Relaxed structures: TiNb2CN2

In TiNb2CN2, every Ti atom was replaced by V or Mo. Each began in the structure of TiNb2CN2, and the atoms and the lattice relaxed within its symmetry.

TiNb2CN2 (I4/mmm), relaxed in r2SCAN-L (VASP):
{"group": "I4/mmm", "cell": {"a": 3.1, "c": 13.331}, "sites": [["C", "2b", 0, 0, 0.5], ["N", "4e", 0, 0, 0.1671], ["Nb", "4e", 0, 0, 0.3449], ["Ti", "2a", 0, 0, 0]]}

VNb2CN2 (I4/mmm), relaxed in PBEsol (VASP):
{"group": "I4/mmm", "cell": {"a": 3.044, "c": 13.123}, "sites": [["C", "2b", 0, 0, 0.5], ["N", "4e", 0, 0, 0.1651], ["Nb", "4e", 0, 0, 0.3447], ["V", "2a", 0, 0, 0]]}

VNb2CN2 (I4/mmm), relaxed in r2SCAN-L (VASP):
{"group": "I4/mmm", "cell": {"a": 3.068, "c": 13.327}, "sites": [["C", "2b", 0, 0, 0.5], ["N", "4e", 0, 0, 0.1667], ["Nb", "4e", 0, 0, 0.3476], ["V", "2a", 0, 0, 0]]}

MoNb2CN2 (I4/mmm), unstable to distortion according to a learned potential, relaxed in r2SCAN (VASP):
{"group": "I4/mmm", "cell": {"a": 3.104, "c": 13.375}, "sites": [["C", "2b", 0, 0, 0.5], ["Mo", "2a", 0, 0, 0], ["N", "4e", 0, 0, 0.1679], ["Nb", "4e", 0, 0, 0.3437]]}

MoNb2CN2 (I4/mmm), unstable to distortion according to a learned potential, relaxed in PBEsol (VASP):
{"group": "I4/mmm", "cell": {"a": 3.079, "c": 13.223}, "sites": [["C", "2b", 0, 0, 0.5], ["Mo", "2a", 0, 0, 0], ["N", "4e", 0, 0, 0.1659], ["Nb", "4e", 0, 0, 0.3392]]}

MoNb2CN2 (I4/mmm), unstable to distortion according to a learned potential, relaxed in r2SCAN-L (VASP):
{"group": "I4/mmm", "cell": {"a": 3.111, "c": 13.39}, "sites": [["C", "2b", 0, 0, 0.5], ["Mo", "2a", 0, 0, 0], ["N", "4e", 0, 0, 0.1679], ["Nb", "4e", 0, 0, 0.3429]]}

VNb2CN2 (I4/mmm), held on the lattice of TiNb2CN2, relaxed in r2SCAN (VASP):
{"group": "I4/mmm", "cell": {"a": 3.095, "c": 13.324}, "sites": [["C", "2b", 0, 0, 0.5], ["N", "4e", 0, 0, 0.166], ["Nb", "4e", 0, 0, 0.348], ["V", "2a", 0, 0, 0]]}

VNb2CN2 (I4/mmm), held on the lattice of TiNb2CN2, relaxed in PBEsol (VASP):
{"group": "I4/mmm", "cell": {"a": 3.075, "c": 13.162}, "sites": [["C", "2b", 0, 0, 0.5], ["N", "4e", 0, 0, 0.165], ["Nb", "4e", 0, 0, 0.3453], ["V", "2a", 0, 0, 0]]}

VNb2CN2 (I4/mmm), held on the lattice of TiNb2CN2, relaxed in r2SCAN-L (VASP):
{"group": "I4/mmm", "cell": {"a": 3.1, "c": 13.331}, "sites": [["C", "2b", 0, 0, 0.5], ["N", "4e", 0, 0, 0.1661], ["Nb", "4e", 0, 0, 0.3475], ["V", "2a", 0, 0, 0]]}
